Relaxed structures: H2CuSe2O6

In H2CuSe2O6, one Cu atom in 4 was replaced by Li, Cr or Ag. All runs used one cell of 44 atoms, in which the atoms and the lattice relaxed.

H2CuSe2O6 (P21/c), spin-polarized, not the ground state, relaxed in r2SCAN:
{"group": "P2_1/c", "cell": {"a": 5.852, "b": 7.328, "c": 8.575, "beta": 131.13}, "sites": [["Cu", "2a", 0, 0, 0], ["H", "4e", 0.0727, 0.0961, 0.6664], ["O", "4e", 0.0806, 0.7374, 0.0375], ["O", "4e", 0.1663, 0.0167, 0.79], ["O", "4e", 0.4202, 0.0501, 0.2435], ["Se", "4e", 0.3629, 0.6671, 0.2856]]}

H2CuSe2O6 (P21/c), spin-polarized, not the ground state, relaxed in PBEsol:
{"group": "P2_1/c", "cell": {"a": 5.951, "b": 7.234, "c": 8.572, "beta": 132.19}, "sites": [["Cu", "2a", 0, 0, 0], ["H", "4e", 0.075, 0.1043, 0.6624], ["O", "4e", 0.0755, 0.7351, 0.0324], ["O", "4e", 0.1777, 0.0224, 0.7931], ["O", "4e", 0.4211, 0.0458, 0.2477], ["Se", "4e", 0.3698, 0.6638, 0.2878]]}

H2CuSe2O6 (P21/c), spin-polarized, not the ground state, relaxed in r2SCAN+rVV10:
{"group": "P2_1/c", "cell": {"a": 5.753, "b": 7.301, "c": 8.331, "beta": 130.19}, "sites": [["Cu", "2a", 0, 0, 0], ["H", "4e", 0.0737, 0.0981, 0.6668], ["O", "4e", 0.0798, 0.7368, 0.0353], ["O", "4e", 0.1697, 0.0188, 0.794], ["O", "4e", 0.4188, 0.0507, 0.2487], ["Se", "4e", 0.365, 0.6672, 0.2866]]}

Li substituting for Cu in H2CuSe2O6 (P21/c), 1 in 4, spin-polarized, not the ground state, relaxed in r2SCAN:
{"group": "P-1", "cell": {"a": 8.485, "b": 8.828, "c": 9.276, "alpha": 115.22, "beta": 113.49, "gamma": 95.94}, "sites": [["Cu", "1e", 0.5, 0.5, 0], ["Cu", "2i", 0.2518, 0.7544, 0.505], ["H", "2i", 0.0804, 0.2401, 0.408], ["H", "2i", 0.085, 0.4155, 0.9028], ["H", "2i", 0.4121, 0.0836, 0.0964], ["H", "2i", 0.4328, 0.2621, 0.5969], ["Li", "1a", 0, 0, 0], ["O", "2i", 0.0108, 0.7552, 0.9491], ["O", "2i", 0.0394, 0.3311, 0.4845], ["O", "2i", 0.1197, 0.5901, 0.2496], ["O", "2i", 0.1257, 0.0939, 0.2744], ["O", "2i", 0.1907, 0.9358, 0.4603], ["O", "2i", 0.2049, 0.4209, 0.9898], ["O", "2i", 0.2938, 0.0884, 0.0188], ["O", "2i", 0.3151, 0.5756, 0.5567], ["O", "2i", 0.3734, 0.4152, 0.7397], ["O", "2i", 0.3768, 0.9199, 0.7625], ["O", "2i", 0.4677, 0.1713, 0.5183], ["O", "2i", 0.4997, 0.2618, 0.946], ["Se", "2i", 0.1843, 0.4043, 0.1697], ["Se", "2i", 0.2286, 0.5205, 0.6709], ["Se", "2i", 0.265, 0.9865, 0.3345], ["Se", "2i", 0.3019, 0.097, 0.8334]]}

Li substituting for Cu in H2CuSe2O6 (P21/c), 1 in 4, spin-polarized, not the ground state, relaxed in PBEsol:
{"group": "P-1", "cell": {"a": 8.462, "b": 8.813, "c": 9.293, "alpha": 116.22, "beta": 114.61, "gamma": 94.1}, "sites": [["Cu", "1e", 0.5, 0.5, 0], ["Cu", "2i", 0.2505, 0.7548, 0.5055], ["H", "2i", 0.0748, 0.4069, 0.8928], ["H", "2i", 0.0807, 0.2338, 0.4011], ["H", "2i", 0.4246, 0.0901, 0.1052], ["H", "2i", 0.4328, 0.2661, 0.6049], ["Li", "1a", 0, 0, 0], ["O", "2i", 0.016, 0.7563, 0.951], ["O", "2i", 0.0383, 0.3318, 0.4819], ["O", "2i", 0.1173, 0.5937, 0.2459], ["O", "2i", 0.1207, 0.0952, 0.2756], ["O", "2i", 0.1901, 0.9416, 0.468], ["O", "2i", 0.1988, 0.4085, 0.982], ["O", "2i", 0.3026, 0.0999, 0.0273], ["O", "2i", 0.3128, 0.5717, 0.5514], ["O", "2i", 0.377, 0.4145, 0.7399], ["O", "2i", 0.3802, 0.9196, 0.7664], ["O", "2i", 0.4678, 0.1705, 0.5227], ["O", "2i", 0.4946, 0.7356, 0.0523], ["Se", "2i", 0.1818, 0.4006, 0.1668], ["Se", "2i", 0.2269, 0.5226, 0.6685], ["Se", "2i", 0.2641, 0.9853, 0.339], ["Se", "2i", 0.3037, 0.1025, 0.837]]}

Li substituting for Cu in H2CuSe2O6 (P21/c), 1 in 4, spin-polarized, not the ground state, relaxed in r2SCAN+rVV10:
{"group": "P-1", "cell": {"a": 8.261, "b": 8.798, "c": 9.181, "alpha": 115.18, "beta": 112.92, "gamma": 96.23}, "sites": [["Cu", "1e", 0.5, 0.5, 0], ["Cu", "2i", 0.251, 0.7551, 0.5055], ["H", "2i", 0.0792, 0.2395, 0.4053], ["H", "2i", 0.0834, 0.4133, 0.901], ["H", "2i", 0.4106, 0.0837, 0.0981], ["H", "2i", 0.4336, 0.2628, 0.5986], ["Li", "1a", 0, 0, 0], ["O", "2i", 0.0188, 0.7562, 0.9491], ["O", "2i", 0.0355, 0.3313, 0.4814], ["O", "2i", 0.1167, 0.5895, 0.2493], ["O", "2i", 0.1243, 0.0949, 0.2733], ["O", "2i", 0.1841, 0.9347, 0.4583], ["O", "2i", 0.2055, 0.4177, 0.9887], ["O", "2i", 0.2901, 0.0895, 0.0206], ["O", "2i", 0.32, 0.5782, 0.5594], ["O", "2i", 0.3731, 0.4129, 0.7388], ["O", "2i", 0.3788, 0.9213, 0.7637], ["O", "2i", 0.4709, 0.1713, 0.5203], ["O", "2i", 0.4954, 0.737, 0.0517], ["Se", "2i", 0.1822, 0.4022, 0.1703], ["Se", "2i", 0.2271, 0.5208, 0.6717], ["Se", "2i", 0.2651, 0.986, 0.3337], ["Se", "2i", 0.301, 0.0985, 0.8342]]}

Cr substituting for Cu in H2CuSe2O6 (P21/c), 1 in 4, spin-polarized, not the ground state, relaxed in r2SCAN:
{"group": "P-1", "cell": {"a": 8.145, "b": 9.02, "c": 9.353, "alpha": 115.05, "beta": 112.19, "gamma": 96.8}, "sites": [["Cr", "1a", 0, 0, 0], ["Cu", "1e", 0.5, 0.5, 0], ["Cu", "2i", 0.2509, 0.7468, 0.5061], ["H", "2i", 0.0722, 0.239, 0.4014], ["H", "2i", 0.0747, 0.4148, 0.9027], ["H", "2i", 0.3714, 0.0584, 0.0886], ["H", "2i", 0.4216, 0.2545, 0.592], ["O", "2i", 0.0096, 0.7654, 0.9385], ["O", "2i", 0.0321, 0.325, 0.4776], ["O", "2i", 0.1121, 0.5731, 0.2376], ["O", "2i", 0.1202, 0.0759, 0.2568], ["O", "2i", 0.1792, 0.9287, 0.4513], ["O", "2i", 0.1932, 0.403, 0.9774], ["O", "2i", 0.2555, 0.0676, 0.0101], ["O", "2i", 0.3256, 0.5671, 0.5562], ["O", "2i", 0.3761, 0.401, 0.7326], ["O", "2i", 0.3931, 0.9282, 0.7728], ["O", "2i", 0.4626, 0.1678, 0.5135], ["O", "2i", 0.4989, 0.2625, 0.9676], ["Se", "2i", 0.1902, 0.4049, 0.1679], ["Se", "2i", 0.2348, 0.5084, 0.6652], ["Se", "2i", 0.2686, 0.9768, 0.3369], ["Se", "2i", 0.3057, 0.0907, 0.8316]]}

Cr substituting for Cu in H2CuSe2O6 (P21/c), 1 in 4, spin-polarized, not the ground state, relaxed in PBEsol:
{"group": "P-1", "cell": {"a": 8.015, "b": 9.011, "c": 9.292, "alpha": 115.76, "beta": 112.51, "gamma": 95.77}, "sites": [["Cr", "1a", 0, 0, 0], ["Cu", "1e", 0.5, 0.5, 0], ["Cu", "2i", 0.2522, 0.7476, 0.5074], ["H", "2i", 0.0665, 0.4103, 0.8945], ["H", "2i", 0.0714, 0.2343, 0.3937], ["H", "2i", 0.3817, 0.0634, 0.0977], ["H", "2i", 0.4222, 0.2596, 0.6007], ["O", "2i", 0.0169, 0.7678, 0.9397], ["O", "2i", 0.0301, 0.3265, 0.4719], ["O", "2i", 0.1077, 0.5741, 0.2368], ["O", "2i", 0.114, 0.0765, 0.2586], ["O", "2i", 0.1766, 0.9307, 0.4581], ["O", "2i", 0.1891, 0.3948, 0.972], ["O", "2i", 0.2594, 0.0743, 0.0182], ["O", "2i", 0.3302, 0.5667, 0.5531], ["O", "2i", 0.3801, 0.3996, 0.7313], ["O", "2i", 0.4003, 0.9283, 0.7761], ["O", "2i", 0.4643, 0.1664, 0.5183], ["O", "2i", 0.4948, 0.7343, 0.0288], ["Se", "2i", 0.1879, 0.4011, 0.1663], ["Se", "2i", 0.2347, 0.51, 0.6626], ["Se", "2i", 0.2678, 0.9751, 0.3404], ["Se", "2i", 0.3074, 0.0934, 0.8351]]}

Cr substituting for Cu in H2CuSe2O6 (P21/c), 1 in 4, spin-polarized, not the ground state, relaxed in r2SCAN+rVV10:
{"group": "P-1", "cell": {"a": 7.96, "b": 8.993, "c": 9.287, "alpha": 115.23, "beta": 111.79, "gamma": 96.79}, "sites": [["Cr", "1a", 0, 0, 0], ["Cu", "1e", 0.5, 0.5, 0], ["Cu", "2i", 0.2524, 0.7468, 0.5066], ["H", "2i", 0.0714, 0.2384, 0.3986], ["H", "2i", 0.0736, 0.4121, 0.9009], ["H", "2i", 0.3796, 0.0632, 0.0927], ["H", "2i", 0.4216, 0.2538, 0.5933], ["O", "2i", 0.0143, 0.7657, 0.9371], ["O", "2i", 0.0295, 0.3264, 0.474], ["O", "2i", 0.1115, 0.5736, 0.2374], ["O", "2i", 0.1182, 0.0758, 0.257], ["O", "2i", 0.1732, 0.9274, 0.451], ["O", "2i", 0.1935, 0.3983, 0.9752], ["O", "2i", 0.2605, 0.0727, 0.0137], ["O", "2i", 0.3326, 0.5679, 0.5573], ["O", "2i", 0.3763, 0.399, 0.7314], ["O", "2i", 0.3974, 0.9279, 0.7737], ["O", "2i", 0.4643, 0.1656, 0.5146], ["O", "2i", 0.4925, 0.7366, 0.0324], ["Se", "2i", 0.1906, 0.4035, 0.1686], ["Se", "2i", 0.2349, 0.5092, 0.6647], ["Se", "2i", 0.2673, 0.9742, 0.3363], ["Se", "2i", 0.309, 0.0927, 0.8327]]}

Ag substituting for Cu in H2CuSe2O6 (P21/c), 1 in 4, spin-polarized, not the ground state, relaxed in r2SCAN:
{"group": "P-1", "cell": {"a": 8.652, "b": 8.955, "c": 9.48, "alpha": 115.23, "beta": 114.67, "gamma": 94.87}, "sites": [["Ag", "1a", 0, 0, 0], ["Cu", "1e", 0.5, 0.5, 0], ["Cu", "2i", 0.2575, 0.7538, 0.5075], ["H", "2i", 0.1697, 0.3363, 0.6013], ["H", "2i", 0.1783, 0.5111, 0.0964], ["H", "2i", 0.3296, 0.9944, 0.8985], ["H", "2i", 0.3458, 0.178, 0.4209], ["O", "2i", 0.0553, 0.344, 0.5202], ["O", "2i", 0.0643, 0.7998, 0.0577], ["O", "2i", 0.1199, 0.6502, 0.2455], ["O", "2i", 0.1593, 0.1915, 0.283], ["O", "2i", 0.2134, 0.4297, 0.0131], ["O", "2i", 0.2453, 0.9835, 0.5474], ["O", "2i", 0.2686, 0.5266, 0.4722], ["O", "2i", 0.2877, 0.0813, 0.9699], ["O", "2i", 0.3647, 0.322, 0.7425], ["O", "2i", 0.3907, 0.8483, 0.768], ["O", "2i", 0.4315, 0.675, 0.937], ["O", "2i", 0.4586, 0.1647, 0.4982], ["Se", "2i", 0.0203, 0.245, 0.8292], ["Se", "2i", 0.0772, 0.3586, 0.3471], ["Se", "2i", 0.439, 0.1492, 0.6721], ["Se", "2i", 0.4758, 0.2644, 0.1625]]}

Ag substituting for Cu in H2CuSe2O6 (P21/c), 1 in 4, spin-polarized, not the ground state, relaxed in PBEsol:
{"group": "P-1", "cell": {"a": 8.636, "b": 8.941, "c": 9.432, "alpha": 116.16, "beta": 115.52, "gamma": 92.69}, "sites": [["Ag", "1a", 0, 0, 0], ["Cu", "1e", 0.5, 0.5, 0], ["Cu", "2i", 0.2589, 0.7558, 0.5091], ["H", "2i", 0.1754, 0.5125, 0.1058], ["H", "2i", 0.1786, 0.3394, 0.6064], ["H", "2i", 0.33, 0.9916, 0.8914], ["H", "2i", 0.3397, 0.1753, 0.4133], ["O", "2i", 0.0608, 0.35, 0.5216], ["O", "2i", 0.068, 0.801, 0.0597], ["O", "2i", 0.1197, 0.6456, 0.2448], ["O", "2i", 0.1702, 0.1974, 0.2816], ["O", "2i", 0.2132, 0.4265, 0.0203], ["O", "2i", 0.2377, 0.9819, 0.5412], ["O", "2i", 0.2779, 0.5327, 0.4808], ["O", "2i", 0.2854, 0.0838, 0.9644], ["O", "2i", 0.3585, 0.3226, 0.7404], ["O", "2i", 0.3931, 0.8548, 0.7714], ["O", "2i", 0.4322, 0.6783, 0.9406], ["O", "2i", 0.4546, 0.157, 0.4936], ["Se", "2i", 0.0226, 0.2436, 0.8311], ["Se", "2i", 0.084, 0.3676, 0.3502], ["Se", "2i", 0.4341, 0.1434, 0.6683], ["Se", "2i", 0.4726, 0.2652, 0.1596]]}

Ag substituting for Cu in H2CuSe2O6 (P21/c), 1 in 4, spin-polarized, not the ground state, relaxed in r2SCAN+rVV10:
{"group": "P-1", "cell": {"a": 8.383, "b": 8.935, "c": 9.385, "alpha": 115.34, "beta": 113.9, "gamma": 95.09}, "sites": [["Ag", "1a", 0, 0, 0], ["Cu", "1e", 0.5, 0.5, 0], ["Cu", "2i", 0.2556, 0.7528, 0.5065], ["H", "2i", 0.1686, 0.3361, 0.6021], ["H", "2i", 0.1796, 0.5112, 0.0998], ["H", "2i", 0.3305, 0.9951, 0.8969], ["H", "2i", 0.3459, 0.1766, 0.4197], ["O", "2i", 0.0518, 0.3446, 0.5206], ["O", "2i", 0.0716, 0.8014, 0.0591], ["O", "2i", 0.1189, 0.6478, 0.2435], ["O", "2i", 0.1618, 0.1909, 0.283], ["O", "2i", 0.218, 0.4286, 0.0173], ["O", "2i", 0.2382, 0.982, 0.5464], ["O", "2i", 0.2728, 0.5261, 0.471], ["O", "2i", 0.2863, 0.0839, 0.9677], ["O", "2i", 0.3608, 0.3204, 0.7423], ["O", "2i", 0.3889, 0.8483, 0.7677], ["O", "2i", 0.4223, 0.6718, 0.9338], ["O", "2i", 0.461, 0.1627, 0.4976], ["Se", "2i", 0.0214, 0.2443, 0.83], ["Se", "2i", 0.0763, 0.3584, 0.3459], ["Se", "2i", 0.4377, 0.1469, 0.672], ["Se", "2i", 0.477, 0.2666, 0.1635]]}
